Computed properties of NaBiSTe (Pmn21)

NaBiSTe was built from NaBiSSe (Pmn21; itself made from PbSe by substitution) by replacing Se by Te.

Structure relaxed by PBE in the program VASP. Also run on that structure: the hybrid HSE06@PBE (GPAW). Relaxed separately: the machine-learned potential SevenNet-l3i5.

Computing times, on virtual CPUs of a shared server
Method | k-points | One run
PBE (VASP) | 6×2×7 | not given
r2SCAN (VASP) | 6×2×7 | not given
HSE06@PBE (GPAW) | 4×1×4 | 86 s on 2 CPUs
SevenNet-l3i5 | n/a | under 1 s on 1 CPU
One run is the wall time to compute the 8-atom cell from scratch, at fixed geometry with those k-points, plus any analysis of its bands, orbitals and charges, which differs between methods.

An atom moved by 1.5 Å as the cell relaxed, so its bonds may not be those that it was built with. The cell's proportions changed by 53% as it relaxed. The HSE06@PBE k-mesh misses a band edge, which was reached by a step of 0.33 eV along the PBE bands. Spin-orbit coupling is left out of the properties listed below, though the crystal holds Bi and Te. The formation energy's elemental references include the S8 molecule.

The crystal is orthorhombic (Pmn21). Its primitive cell in extended XYZ format, in Å:
8
Lattice="5.5962 0 0 0 10.2422 0 0 0 4.2898" pbc="T T T"
Na 0 8.789 0.868
Na 2.798 1.453 3.013
S 0 5.947 0.441
S 2.798 4.296 2.586
Te 0 1.717 0.441
Te 2.798 8.525 2.586
Bi 0 3.965 2.54
Bi 2.798 6.277 0.395

Property | Method and value
Band gap (eV) | PBE gives 0.98, HSE06@PBE gives 1.48
Formation energy (eV/atom) | PBE gives −0.576, SevenNet-l3i5 gives −0.593
Volume per atom (Å³) | PBE gives 30.74, SevenNet-l3i5 gives 30.51
Bulk modulus (GPa) | SevenNet-l3i5 gives 32
Harmonic-mean electron mass (m_e) | PBE gives 0.187

In PBE the gap is indirect; the valence edge is mainly Te p and S p; the conduction edge is mainly Bi p. Local-orbital PBE+D3(BJ) in the program SIESTA has no result, as its relaxation didn't settle in 14 steps.

At 0 K, SevenNet-l3i5 finds no imaginary vibration in a supercell of 64 atoms.